PtZnC6As6 (Fm-3m)

PtZnC6As6 was built from PtZnC6N6 (Fm-3m) by replacing N by As.

How was it computed?
Our DFT code relaxed the cell in r2SCAN, with our DFT code's soft PAW datasets, plane waves to 500 eV, Gaussian smearing of 0.02 eV. That geometry also served for the hybrid HSE06 (VASP). A copy was also relaxed with PBEsol (our DFT code).

Computing times, on virtual CPUs of a shared AMD EPYC server
Method | k-points | One run
r2SCAN (our DFT code) | 4×4×4 | 41 s on 1 CPU
PBEsol (our DFT code) | 4×4×4 | 28 s on 1 CPU
SCAN+rVV10 (VASP) | 4×4×4 | not given
LAK (VASP) | 4×4×4 | not given
HSE06 (VASP) | 2×2×2 | not given
HSEsol (our DFT code) | 2×2×2 | 69 s on 1 CPU
One run is the wall time to compute the 14-atom cell from scratch, at fixed geometry with those k-points, plus any analysis of its bands, orbitals and charges, which differs between methods.

A machine-learned potential finds that this structure, once disturbed, distorts and gains at least 172 meV per atom. Spin-orbit coupling is left out of the properties listed below, though the crystal holds Pt. The formation energy's elemental references include diamond-cubic C.

Where are the atoms?
The crystal is cubic (Fm-3m). Its primitive cell in POSCAR format:
PtZnC6As6
1.0
-4.4559 -4.4559 6.3016
-4.4559 4.4559 6.3016
-8.9118 0 0
C As Zn Pt
6 6 1 1
Direct
0.6599 0.3401 0.3401
0.3401 0.6599 0.6599
0.3401 0.6599 0.3401
0.6599 0.3401 0.6599
0.3401 0.3401 0.6599
0.6599 0.6599 0.3401
0.791 0.209 0.209
0.209 0.791 0.791
0.209 0.791 0.209
0.791 0.209 0.791
0.209 0.209 0.791
0.791 0.791 0.209
0 0 0
0.5 0.5 0.5

What does the calculation predict?
Property | Method and value
Band gap (eV) | r2SCAN gives 1.17, HSE06 gives 1.80, PBEsol gives 0.90
Formation energy (eV/atom) | r2SCAN gives 1.502, PBEsol gives 1.643
Volume per atom (Å³) | r2SCAN gives 35.75, PBEsol gives 34.98
Harmonic-mean electron mass (m_e) | r2SCAN gives 0.272, PBEsol gives 0.269

In r2SCAN the gap is direct; the valence edge is mainly As p and C p.

What is known of its stability?
At 0 K, r2SCAN finds it unstable, with imaginary vibration at the zone centre (down to 69i cm⁻¹). In r2SCAN it is unstable against its elements.